Relaxed structures: ScTaP2

Biaxial strain was applied to ScTaP2 in the (0001) plane. Positive strain is tensile. Indices refer to the conventional cell of the ordered crystal (P-3m1). The atoms and the rest of the lattice relaxed, so that the only stress is the imposed one.

ScTaP2 (P-3m1), +1% biaxial strain in the (0001) plane, relaxed in PBEsol (GPAW):
{"group": "P-3m1", "cell": {"a": 3.641, "c": 11.954}, "sites": [["P", "1a", 0, 0, 0], ["P", "1b", 0, 0, 0.5], ["P", "2d", "1/3", "2/3", 0.2636], ["Sc", "2d", "1/3", "2/3", 0.8764], ["Ta", "2d", "1/3", "2/3", 0.6061]]}

ScTaP2 (P-3m1), +2% biaxial strain in the (0001) plane, relaxed in PBEsol (GPAW):
{"group": "P-3m1", "cell": {"a": 3.677, "c": 11.856}, "sites": [["P", "1a", 0, 0, 0], ["P", "1b", 0, 0, 0.5], ["P", "2d", "1/3", "2/3", 0.264], ["Sc", "2d", "1/3", "2/3", 0.8763], ["Ta", "2d", "1/3", "2/3", 0.6057]]}

ScTaP2 (P-3m1), +3% biaxial strain in the (0001) plane, relaxed in PBEsol (GPAW):
{"group": "P-3m1", "cell": {"a": 3.713, "c": 11.762}, "sites": [["P", "1a", 0, 0, 0], ["P", "1b", 0, 0, 0.5], ["P", "2d", "1/3", "2/3", 0.2644], ["Sc", "2d", "1/3", "2/3", 0.8763], ["Ta", "2d", "1/3", "2/3", 0.6053]]}

ScTaP2 (P-3m1), +3% biaxial strain in the (0001) plane, other dimensions held, relaxed in PBEsol (GPAW):
{"group": "P-3m1", "cell": {"a": 3.713, "c": 12.051}, "sites": [["P", "1a", 0, 0, 0], ["P", "1b", 0, 0, 0.5], ["P", "2d", "1/3", "2/3", 0.266], ["Sc", "2d", "1/3", "2/3", 0.8758], ["Ta", "2d", "1/3", "2/3", 0.6047]]}
